Trigonal Fe5PtNi4 from first principles

Fe5PtNi4 was modelled from Ru5PtNi4 (P3m1; itself made from Ru by substitution) by replacing Ru by Fe.

The geometry is from r2SCAN (500 eV cutoff) under symmetry constraints. Values from the hybrid HSE06 and PBEsol follow a separate relaxation.

Computing times, on virtual CPUs of a shared AMD EPYC server
Method | k-points | One run
r2SCAN | 13×13×2 | 2.6 min on 2 CPUs
PBEsol | 13×13×2 | 2.7 min on 1 CPU
r2SCAN (second run) | 13×13×2 | 88 s on 2 CPUs
HSE06 | 12×12×2 | 1.7 min on 16 CPUs
One run is the wall time to compute the 10-atom cell from scratch, at fixed geometry with those k-points, plus any analysis of its bands, orbitals and charges, which differs between methods.

A machine-learned potential finds that this structure, once disturbed, distorts and gains at least 18 meV per atom. r2SCAN tends to overstate a metal's moments. HSE06 tends to make a metal's bands too wide and its moments too large, so a GGA is often nearer to measurement. The density of states is a broadened average over interpolated bands, and can be 20% or more from the value at the Fermi level itself. The spins were started parallel, and another order may lie lower.

Formation energy (eV/atom): r2SCAN gives 0.030, HSE06 gives −0.038, PBEsol gives 0.067
Spin moment per atom (μB): r2SCAN gives 1.75, HSE06 gives 1.93, PBEsol gives 1.57
Volume per atom (Å³): r2SCAN gives 11.94, HSE06 gives 12.51, PBEsol gives 11.52
Density of states at E_F (states/eV per atom): r2SCAN gives 0.85, HSE06 gives 0.43, PBEsol gives 0.95

It has no band gap in r2SCAN, and the states at the Fermi level are mainly Fe d and Ni d. It has none in HSE06 either.

At 0 K, the machine-learned potential MACE-MPA-0 finds no imaginary vibration at the zone centre. In r2SCAN it is unstable against its elements.

The crystal is trigonal (P3m1). Its primitive cell in extended XYZ format, in Å:
10
Lattice="2.5741 0 0 -1.287 2.2292 0 0 0 20.8068" pbc="T T T"
Ni 0 0 7.429
Ni 1.287 0.743 9.422
Ni 0 0 15.568
Ni 1.287 0.743 17.561
Fe 1.287 0.743 0.903
Fe 1.287 0.743 5.436
Fe 0 0 11.421
Fe 1.287 0.743 13.568
Fe 0 0 19.563
Pt 0 0 3.164